Relaxed structures: AlN

In AlN, a fraction x of the N atoms was replaced by As. Every composition used one cell of 8 atoms with 4 of these sites, and the atoms and the lattice relaxed.

Al4AsN3 (Pm-3m), unstable to distortion according to a learned potential, relaxed in r2SCAN (VASP):
{"group": "Pm-3m", "cell": {"a": 4.433}, "sites": [["Al", "1a", 0, 0, 0], ["Al", "3c", 0, 0.5, 0.5], ["As", "1b", 0.5, 0.5, 0.5], ["N", "3d", 0, 0, 0.5]]}

Al4AsN3 (Pm-3m), unstable to distortion according to a learned potential, relaxed in LDA (VASP):
{"group": "Pm-3m", "cell": {"a": 4.414}, "sites": [["Al", "1a", 0, 0, 0], ["Al", "3c", 0, 0.5, 0.5], ["As", "1b", 0.5, 0.5, 0.5], ["N", "3d", 0, 0, 0.5]]}

Al2AsN (P4/mmm), relaxed in r2SCAN (VASP):
{"group": "P4/mmm", "cell": {"a": 3.386, "c": 4.714}, "sites": [["Al", "1a", 0, 0, 0], ["Al", "1d", 0.5, 0.5, 0.5], ["As", "1c", 0.5, 0.5, 0], ["N", "1b", 0, 0, 0.5]]}

Al2AsN (P4/mmm), relaxed in r2SCAN+rVV10 (VASP):
{"group": "P4/mmm", "cell": {"a": 3.382, "c": 4.707}, "sites": [["Al", "1a", 0, 0, 0], ["Al", "1d", 0.5, 0.5, 0.5], ["As", "1c", 0.5, 0.5, 0], ["N", "1b", 0, 0, 0.5]]}

Al4As3N (Pm-3m), unstable to distortion according to a learned potential, relaxed in LDA (VASP):
{"group": "Pm-3m", "cell": {"a": 5.007}, "sites": [["Al", "1a", 0, 0, 0], ["Al", "3c", 0, 0.5, 0.5], ["As", "3d", 0, 0, 0.5], ["N", "1b", 0.5, 0.5, 0.5]]}
